Relaxed structures: Mg2Ge

One point defect at a time was put into Mg2Ge: Mg vacancy; Ge-on-Mg antisite. The perfect cell has 24 atoms. Its lattice was held, and the atoms relaxed.

Mg2Ge (Fm-3m), relaxed in WC (SIESTA):
{"group": "Fm-3m", "cell": {"a": 6.404}, "sites": [["Ge", "4a", 0, 0, 0], ["Mg", "8c", 0.25, 0.25, 0.25]]}

A neutral Mg vacancy in Mg2Ge (Fm-3m), 24-atom cell, spin-polarized, relaxed in r2SCAN (VASP):
{"group": "F-43m", "cell": {"a": 12.709}, "sites": [["Ge", "16e", 0.1245, 0.1245, 0.6245], ["Ge", "16e", 0.127, 0.127, 0.127], ["Mg", "4b", 0, 0, 0.5], ["Mg", "4c", 0.25, 0.25, 0.25], ["Mg", "4d", 0.25, 0.25, 0.75], ["Mg", "24f", 0, 0, 0.2396], ["Mg", "24g", 0.0013, 0.25, 0.25]]}

A neutral Mg vacancy in Mg2Ge (Fm-3m), 24-atom cell, spin-polarized, relaxed in WC (SIESTA):
{"group": "F-43m", "cell": {"a": 12.807}, "sites": [["Ge", "16e", 0.1245, 0.1245, 0.6245], ["Ge", "16e", 0.1265, 0.1265, 0.1265], ["Mg", "4b", 0, 0, 0.5], ["Mg", "4c", 0.25, 0.25, 0.25], ["Mg", "4d", 0.25, 0.25, 0.75], ["Mg", "24f", 0, 0, 0.241], ["Mg", "24g", 0.0013, 0.25, 0.25]]}

A neutral Ge-on-Mg antisite in Mg2Ge (Fm-3m), 24-atom cell, relaxed in r2SCAN (VASP):
{"group": "F-43m", "cell": {"a": 12.709}, "sites": [["Ge", "4a", 0, 0, 0], ["Ge", "16e", 0.125, 0.125, 0.625], ["Ge", "16e", 0.1256, 0.1256, 0.1256], ["Mg", "4b", 0, 0, 0.5], ["Mg", "4c", 0.25, 0.25, 0.25], ["Mg", "4d", 0.25, 0.25, 0.75], ["Mg", "24f", 0, 0, 0.249], ["Mg", "24g", 0.0008, 0.25, 0.75]]}

A neutral Ge-on-Mg antisite in Mg2Ge (Fm-3m), 24-atom cell, relaxed in WC (SIESTA):
{"group": "F-43m", "cell": {"a": 12.807}, "sites": [["Ge", "4a", 0, 0, 0], ["Ge", "16e", 0.125, 0.125, 0.625], ["Ge", "16e", 0.1255, 0.1255, 0.1255], ["Mg", "4b", 0, 0, 0.5], ["Mg", "4c", 0.25, 0.25, 0.25], ["Mg", "4d", 0.25, 0.25, 0.75], ["Mg", "24f", 0, 0, 0.2493], ["Mg", "24g", 0.0006, 0.25, 0.75]]}
